Relaxed structures: Y3RhZn2

One point defect at a time was put into Y3RhZn2: Y vacancy (8-fold site); Y vacancy (14-fold site); Zn-on-Y antisite (14-fold site). The perfect cell has 24 atoms. Its lattice was held, and the atoms relaxed.

A neutral Y vacancy (8-fold site) in Y3RhZn2 (P4/mmm), 24-atom cell, relaxed in r2SCAN (VASP):
{"group": "I4/mmm", "cell": {"a": 7.033, "c": 21.073}, "sites": [["Rh", "8f", 0.25, 0.25, 0.25], ["Y", "2b", 0, 0, 0.5], ["Y", "4c", 0, 0.5, 0], ["Y", "4e", 0, 0, 0.1754], ["Y", "4e", 0, 0, 0.3329], ["Y", "8g", 0, 0.5, 0.1711], ["Zn", "16m", 0.2237, 0.2237, 0.079]]}

A neutral Y vacancy (8-fold site) in Y3RhZn2 (P4/mmm), 24-atom cell, relaxed in PBEsol (VASP):
{"group": "I4/mmm", "cell": {"a": 6.959, "c": 20.792}, "sites": [["Rh", "8f", 0.25, 0.25, 0.25], ["Y", "2b", 0, 0, 0.5], ["Y", "4c", 0, 0.5, 0], ["Y", "4e", 0, 0, 0.1758], ["Y", "4e", 0, 0, 0.3334], ["Y", "8g", 0, 0.5, 0.171], ["Zn", "16m", 0.2219, 0.2219, 0.0779]]}

A neutral Y vacancy (14-fold site) in Y3RhZn2 (P4/mmm), 24-atom cell, relaxed in r2SCAN (VASP):
{"group": "I4mm", "cell": {"a": 7.033, "c": 21.073}, "sites": [["Rh", "8c", 0.2236, 0.2236, 0.7533], ["Y", "2a", 0, 0, 0.2549], ["Y", "2a", 0, 0, 0.5112], ["Y", "2a", 0, 0, 0.6703], ["Y", "2a", 0, 0, 0.8363], ["Y", "2a", 0, 0, 0.9953], ["Y", "4b", 0, 0.5, 0.0033], ["Y", "4b", 0, 0.5, 0.1761], ["Y", "4b", 0, 0.5, 0.3306], ["Zn", "8c", 0.2047, 0.2047, 0.4103], ["Zn", "8c", 0.2047, 0.2047, 0.0963]]}

A neutral Y vacancy (14-fold site) in Y3RhZn2 (P4/mmm), 24-atom cell, relaxed in PBEsol (VASP):
{"group": "I4mm", "cell": {"a": 6.959, "c": 20.792}, "sites": [["Rh", "8c", 0.2221, 0.2221, 0.7534], ["Y", "2a", 0, 0, 0.2533], ["Y", "2a", 0, 0, 0.5113], ["Y", "2a", 0, 0, 0.6694], ["Y", "2a", 0, 0, 0.8375], ["Y", "2a", 0, 0, 0.9957], ["Y", "4b", 0, 0.5, 0.0033], ["Y", "4b", 0, 0.5, 0.1764], ["Y", "4b", 0, 0.5, 0.3304], ["Zn", "8c", 0.2037, 0.2037, 0.4095], ["Zn", "8c", 0.2042, 0.2042, 0.0972]]}

A neutral Zn-on-Y antisite (14-fold site) in Y3RhZn2 (P4/mmm), 24-atom cell, relaxed in r2SCAN (VASP):
{"group": "I4mm", "cell": {"a": 7.033, "c": 21.073}, "sites": [["Rh", "8c", 0.2476, 0.2476, 0.7471], ["Y", "2a", 0, 0, 0.3127], ["Y", "2a", 0, 0, 0.5106], ["Y", "2a", 0, 0, 0.6741], ["Y", "2a", 0, 0, 0.8302], ["Y", "2a", 0, 0, 0.9943], ["Y", "4b", 0, 0.5, 0.1714], ["Y", "4b", 0, 0.5, 0.327], ["Y", "4b", 0, 0.5, 0.4997], ["Zn", "2a", 0, 0, 0.1729], ["Zn", "8c", 0.2159, 0.2159, 0.0911], ["Zn", "8c", 0.2232, 0.2232, 0.414]]}

A neutral Zn-on-Y antisite (14-fold site) in Y3RhZn2 (P4/mmm), 24-atom cell, relaxed in PBEsol (VASP):
{"group": "I4mm", "cell": {"a": 6.959, "c": 20.792}, "sites": [["Rh", "8c", 0.2466, 0.2466, 0.7473], ["Y", "2a", 0, 0, 0.3136], ["Y", "2a", 0, 0, 0.5101], ["Y", "2a", 0, 0, 0.673], ["Y", "2a", 0, 0, 0.8298], ["Y", "2a", 0, 0, 0.9941], ["Y", "4b", 0, 0.5, 0.1715], ["Y", "4b", 0, 0.5, 0.3268], ["Y", "4b", 0, 0.5, 0.4997], ["Zn", "2a", 0, 0, 0.1737], ["Zn", "8c", 0.217, 0.217, 0.0908], ["Zn", "8c", 0.2244, 0.2244, 0.4143]]}
